Relaxed structures: SnGe

A uniaxial stress strained SnGe along [010]. Positive strain is tensile. Indices refer to the conventional cell of the ordered crystal (Imm2). On the cubic axes of the simpler crystal in which Ge and Sn aren't told apart, [010] is of the type <110>. The atoms and the rest of the lattice relaxed, so that the only stress is the imposed one.

SnGe (Imm2), relaxed in r2SCAN (VASP):
{"group": "Imm2", "cell": {"a": 4.324, "b": 4.334, "c": 18.467}, "sites": [["Ge", "2a", 0, 0, 0.2572], ["Ge", "2b", 0, 0.5, 0.4964], ["Ge", "2b", 0, 0.5, 0.83], ["Sn", "2a", 0, 0, 0.579], ["Sn", "2a", 0, 0, 0.9131], ["Sn", "2b", 0, 0.5, 0.1743]]}

SnGe (Imm2), relaxed in PBEsol (GPAW):
{"group": "Imm2", "cell": {"a": 4.31, "b": 4.321, "c": 18.409}, "sites": [["Ge", "2a", 0, 0, 0.4965], ["Ge", "2a", 0, 0, 0.8299], ["Ge", "2b", 0, 0.5, 0.2571], ["Sn", "2a", 0, 0, 0.1743], ["Sn", "2b", 0, 0.5, 0.5791], ["Sn", "2b", 0, 0.5, 0.9131]]}

SnGe (Imm2), relaxed in vdW-DF-cx (VASP):
{"group": "Imm2", "cell": {"a": 4.344, "b": 4.353, "c": 18.551}, "sites": [["Ge", "2a", 0, 0, 0.4965], ["Ge", "2a", 0, 0, 0.83], ["Ge", "2b", 0, 0.5, 0.257], ["Sn", "2a", 0, 0, 0.174], ["Sn", "2b", 0, 0.5, 0.5793], ["Sn", "2b", 0, 0.5, 0.9132]]}

SnGe (Imm2), -2% uniaxial strain along [010], relaxed in r2SCAN (VASP):
{"group": "Imm2", "cell": {"a": 4.248, "b": 4.331, "c": 18.607}, "sites": [["Ge", "2a", 0, 0, 0.2422], ["Ge", "2b", 0, 0.5, 0.1706], ["Ge", "2b", 0, 0.5, 0.5042], ["Sn", "2a", 0, 0, 0.5863], ["Sn", "2a", 0, 0, 0.9204], ["Sn", "2b", 0, 0.5, 0.8263]]}

SnGe (Imm2), -2% uniaxial strain along [010], relaxed in PBEsol (GPAW):
{"group": "Imm2", "cell": {"a": 4.234, "b": 4.321, "c": 18.55}, "sites": [["Ge", "2a", 0, 0, 0.2423], ["Ge", "2b", 0, 0.5, 0.1707], ["Ge", "2b", 0, 0.5, 0.5041], ["Sn", "2a", 0, 0, 0.5862], ["Sn", "2a", 0, 0, 0.9202], ["Sn", "2b", 0, 0.5, 0.8265]]}

SnGe (Imm2), -1% uniaxial strain along [010], relaxed in r2SCAN (VASP):
{"group": "Imm2", "cell": {"a": 4.291, "b": 4.327, "c": 18.536}, "sites": [["Ge", "2a", 0, 0, 0.1703], ["Ge", "2a", 0, 0, 0.5039], ["Ge", "2b", 0, 0.5, 0.2425], ["Sn", "2a", 0, 0, 0.826], ["Sn", "2b", 0, 0.5, 0.5866], ["Sn", "2b", 0, 0.5, 0.9207]]}

SnGe (Imm2), -1% uniaxial strain along [010], relaxed in PBEsol (GPAW):
{"group": "Imm2", "cell": {"a": 4.277, "b": 4.316, "c": 18.479}, "sites": [["Ge", "2a", 0, 0, 0.1704], ["Ge", "2a", 0, 0, 0.5038], ["Ge", "2b", 0, 0.5, 0.2426], ["Sn", "2a", 0, 0, 0.8261], ["Sn", "2b", 0, 0.5, 0.5865], ["Sn", "2b", 0, 0.5, 0.9205]]}

SnGe (Imm2), +1% uniaxial strain along [010], relaxed in r2SCAN (VASP):
{"group": "Imm2", "cell": {"a": 4.321, "b": 4.378, "c": 18.392}, "sites": [["Ge", "2a", 0, 0, 0.4966], ["Ge", "2a", 0, 0, 0.8302], ["Ge", "2b", 0, 0.5, 0.257], ["Sn", "2a", 0, 0, 0.1746], ["Sn", "2b", 0, 0.5, 0.5787], ["Sn", "2b", 0, 0.5, 0.9129]]}

SnGe (Imm2), +1% uniaxial strain along [010], relaxed in PBEsol (GPAW):
{"group": "Imm2", "cell": {"a": 4.304, "b": 4.364, "c": 18.337}, "sites": [["Ge", "2a", 0, 0, 0.2568], ["Ge", "2b", 0, 0.5, 0.4968], ["Ge", "2b", 0, 0.5, 0.8302], ["Sn", "2a", 0, 0, 0.5787], ["Sn", "2a", 0, 0, 0.9128], ["Sn", "2b", 0, 0.5, 0.1746]]}

SnGe (Imm2), +2% uniaxial strain along [010], relaxed in r2SCAN (VASP):
{"group": "Imm2", "cell": {"a": 4.317, "b": 4.421, "c": 18.322}, "sites": [["Ge", "2a", 0, 0, 0.2567], ["Ge", "2b", 0, 0.5, 0.4969], ["Ge", "2b", 0, 0.5, 0.8305], ["Sn", "2a", 0, 0, 0.5784], ["Sn", "2a", 0, 0, 0.9126], ["Sn", "2b", 0, 0.5, 0.1749]]}

SnGe (Imm2), +2% uniaxial strain along [010], relaxed in PBEsol (GPAW):
{"group": "Imm2", "cell": {"a": 4.299, "b": 4.407, "c": 18.264}, "sites": [["Ge", "2a", 0, 0, 0.2566], ["Ge", "2b", 0, 0.5, 0.4971], ["Ge", "2b", 0, 0.5, 0.8305], ["Sn", "2a", 0, 0, 0.5784], ["Sn", "2a", 0, 0, 0.9124], ["Sn", "2b", 0, 0.5, 0.175]]}

SnGe (Imm2), +2% uniaxial strain along [010], relaxed in vdW-DF-cx (VASP):
{"group": "Imm2", "cell": {"a": 4.332, "b": 4.44, "c": 18.401}, "sites": [["Ge", "2a", 0, 0, 0.2564], ["Ge", "2b", 0, 0.5, 0.4972], ["Ge", "2b", 0, 0.5, 0.8306], ["Sn", "2a", 0, 0, 0.5785], ["Sn", "2a", 0, 0, 0.9125], ["Sn", "2b", 0, 0.5, 0.1748]]}

SnGe (Imm2), +2% uniaxial strain along [010], other dimensions held, relaxed in r2SCAN (VASP):
{"group": "Imm2", "cell": {"a": 4.324, "b": 4.421, "c": 18.464}, "sites": [["Ge", "2a", 0, 0, 0.4969], ["Ge", "2a", 0, 0, 0.8305], ["Ge", "2b", 0, 0.5, 0.2567], ["Sn", "2a", 0, 0, 0.1748], ["Sn", "2b", 0, 0.5, 0.5785], ["Sn", "2b", 0, 0.5, 0.9127]]}

SnGe (Imm2), +2% uniaxial strain along [010], other dimensions held, relaxed in PBEsol (GPAW):
{"group": "Imm2", "cell": {"a": 4.31, "b": 4.407, "c": 18.409}, "sites": [["Ge", "2a", 0, 0, 0.2566], ["Ge", "2b", 0, 0.5, 0.497], ["Ge", "2b", 0, 0.5, 0.8305], ["Sn", "2a", 0, 0, 0.5785], ["Sn", "2a", 0, 0, 0.9126], ["Sn", "2b", 0, 0.5, 0.1749]]}
